Orthorhombic BaCaAg2TeSF2 from first principles

This crystal was modelled from BaSrAg2Te2F2 (P4mm) by replacing Sr by Ca, then replacing 50% of the Te by S in an ordered pattern.

We optimised the atoms and lattice with plane-wave HSE06 in VASP, keeping the symmetry. For comparison we relaxed it with r2SCAN (VASP) and the machine-learned potential SevenNet-l3i5.

Computing times, on virtual CPUs of a shared Intel Xeon server
Method | k-points | One run
HSE06 (VASP) | 2×2×2 | 7.7 min on 8 CPUs
r2SCAN (VASP) | 4×4×4 | 4.2 min on 12 CPUs
mBEEF (VASP) | 4×4×4 | 6.7 min on 6 CPUs
mBJ (VASP) | 4×4×4 | 5 min on 4 CPUs
DD-r2SCANH (VASP) | 2×2×2 | 3.8 min on 12 CPUs
SevenNet-l3i5 | n/a | under 1 s on 1 CPU
One run is the wall time to compute the 16-atom cell from scratch, at fixed geometry with those k-points, plus any analysis of its bands, orbitals and charges, which differs between methods. One run of DD-r2SCANH (VASP) leaves out the run for its permittivity. Semilocal runs correct the energies, forces and stresses of HSE06 (VASP) for a coarse k-mesh, and a single run's time leaves them out.

A machine-learned potential finds that this structure, once disturbed, distorts and gains at least 6 meV per atom. Spin-orbit coupling is left out of the properties listed below, though the crystal holds Te. The formation energy's elemental references include the S8 molecule. The HSE06 k-mesh is coarse, which can put its gap about 0.1 eV off.

{"space_group": "Imm2 (No. 44)", "abc_angstrom": [5.981, 6.038, 18.904], "angles": [90, 90, 90], "sites": [["F", "8e", 0.2479, 0.2482, 0.2624], ["Ca", "2b", 0, 0.5, 0.3227], ["Ca", "2b", 0.5, 0, 0.322], ["Ag", "8e", 0.2523, 0.2349, 0.4976], ["S", "2a", 0, 0, 0.4077], ["Te", "2a", 0, 0, 0.9018], ["S", "2b", 0, 0.5, 0.0969], ["Te", "2b", 0.5, 0, 0.0934], ["Ba", "2a", 0, 0, 0.1767], ["Ba", "2a", 0, 0, 0.6777]]}

Method | Band gap (eV) | Formation energy (eV/atom) | Volume per atom (Å³) | Harmonic-mean electron mass (m_e)
HSE06 | 2.15 | −2.076 | 21.33 | n/a
r2SCAN | 1.66 | −2.152 | 21.17 | 0.333
SevenNet-l3i5 | n/a | −1.951 | 21.81 | n/a

In HSE06 the gap is direct in this ordered cell; the valence edge is mainly Te p, S p and Ag d.

At 0 K, SevenNet-l3i5 finds a vibration that is very soft or unstable.